Relaxed structures: CsTaP2O8

In CsTaP2O8, a fraction x of the P atoms was replaced by As. Every composition used one cell of 12 atoms with 2 of these sites, and the atoms and the lattice relaxed.

CsTaP2O8 (C2/m), relaxed in HSE06 (VASP):
{"group": "C2/m", "cell": {"a": 8.862, "b": 5.225, "c": 9.009, "beta": 92.16}, "sites": [["Cs", "2a", 0, 0, 0], ["O", "4i", 0.1761, 0.5, 0.1482], ["O", "4i", 0.2004, 0, 0.5941], ["O", "8j", 0.0616, 0.2638, 0.3595], ["P", "4i", 0.1515, 0.5, 0.3088], ["Ta", "2c", 0, 0, 0.5]]}

CsTaP2O8 (C2/m), relaxed in PBEsol (VASP):
{"group": "C2/m", "cell": {"a": 8.815, "b": 5.249, "c": 8.796, "beta": 92.87}, "sites": [["Cs", "2a", 0, 0, 0], ["O", "4i", 0.1776, 0.5, 0.1395], ["O", "4i", 0.2065, 0, 0.588], ["O", "8j", 0.0536, 0.263, 0.3522], ["P", "4i", 0.147, 0.5, 0.3041], ["Ta", "2c", 0, 0, 0.5]]}

CsTaP2O8 (C2/m), relaxed in r2SCAN (VASP):
{"group": "C2/m", "cell": {"a": 8.738, "b": 5.245, "c": 8.848, "beta": 93.41}, "sites": [["Cs", "2a", 0, 0, 0], ["O", "4i", 0.1776, 0.5, 0.1457], ["O", "4i", 0.2113, 0, 0.5824], ["O", "8j", 0.0491, 0.264, 0.3516], ["P", "4i", 0.1437, 0.5, 0.3069], ["Ta", "2c", 0, 0, 0.5]]}

CsTaP2O8 (C2/m), relaxed in r2SCAN+rVV10 (VASP):
{"group": "C2/m", "cell": {"a": 8.593, "b": 5.244, "c": 8.682, "beta": 94.35}, "sites": [["Cs", "2a", 0, 0, 0], ["O", "4i", 0.1777, 0.5, 0.1428], ["O", "4i", 0.2188, 0, 0.5748], ["O", "8j", 0.0397, 0.264, 0.3459], ["P", "4i", 0.1377, 0.5, 0.3049], ["Ta", "2c", 0, 0, 0.5]]}

CsTaAsPO8 (Cm), relaxed in PBEsol (VASP):
{"group": "Cm", "cell": {"a": 8.757, "b": 5.377, "c": 8.861, "beta": 93.79}, "sites": [["As", "2a", 0.3599, 0, 0.6961], ["Cs", "2a", 0.4937, 0.5, 0.0068], ["O", "2a", 0.172, 0.5, 0.1439], ["O", "2a", 0.217, 0, 0.5535], ["O", "2a", 0.2854, 0.5, 0.4176], ["O", "2a", 0.3104, 0, 0.8722], ["O", "4b", 0.0422, 0.2678, 0.3495], ["O", "4b", 0.4698, 0.2541, 0.6551], ["P", "2a", 0.1381, 0.5, 0.3061], ["Ta", "2a", 0.4995, 0.5, 0.4946]]}

CsTaAsPO8 (Cm), relaxed in r2SCAN (VASP):
{"group": "Cm", "cell": {"a": 8.702, "b": 5.37, "c": 8.915, "beta": 94.21}, "sites": [["As", "2a", 0.3622, 0, 0.6936], ["Cs", "2a", 0.4939, 0.5, 0.0069], ["O", "2a", 0.1713, 0.5, 0.1491], ["O", "2a", 0.2194, 0, 0.552], ["O", "2a", 0.2826, 0.5, 0.4207], ["O", "2a", 0.3117, 0, 0.8667], ["O", "4b", 0.0399, 0.2688, 0.3499], ["O", "4b", 0.4718, 0.2525, 0.654], ["P", "2a", 0.136, 0.5, 0.3085], ["Ta", "2a", 0.4996, 0.5, 0.4946]]}

CsTaAsPO8 (Cm), relaxed in r2SCAN+rVV10 (VASP):
{"group": "Cm", "cell": {"a": 8.554, "b": 5.371, "c": 8.732, "beta": 95.19}, "sites": [["As", "2a", 0.368, 0, 0.6959], ["Cs", "2a", 0.4932, 0.5, 0.0063], ["O", "2a", 0.1694, 0.5, 0.1451], ["O", "2a", 0.2261, 0, 0.5452], ["O", "2a", 0.2765, 0.5, 0.4265], ["O", "2a", 0.3126, 0, 0.8703], ["O", "4b", 0.0314, 0.2688, 0.3453], ["O", "4b", 0.4808, 0.2525, 0.6596], ["P", "2a", 0.13, 0.5, 0.3061], ["Ta", "2a", 0.4997, 0.5, 0.4951]]}

CsTaAs2O8 (C2/m), relaxed in PBEsol (VASP):
{"group": "C2/m", "cell": {"a": 8.87, "b": 5.488, "c": 8.899, "beta": 94.13}, "sites": [["As", "4i", 0.1369, 0.5, 0.3043], ["Cs", "2a", 0, 0, 0], ["O", "4i", 0.1836, 0.5, 0.1284], ["O", "4i", 0.216, 0, 0.5577], ["O", "8j", 0.0276, 0.251, 0.3446], ["Ta", "2c", 0, 0, 0.5]]}

CsTaAs2O8 (C2/m), relaxed in r2SCAN+rVV10 (VASP):
{"group": "C2/m", "cell": {"a": 8.631, "b": 5.483, "c": 8.761, "beta": 95.74}, "sites": [["As", "4i", 0.1279, 0.5, 0.3044], ["Cs", "2a", 0, 0, 0], ["O", "4i", 0.1801, 0.5, 0.1299], ["O", "4i", 0.2256, 0, 0.5485], ["O", "8j", 0.0159, 0.2522, 0.3405], ["Ta", "2c", 0, 0, 0.5]]}
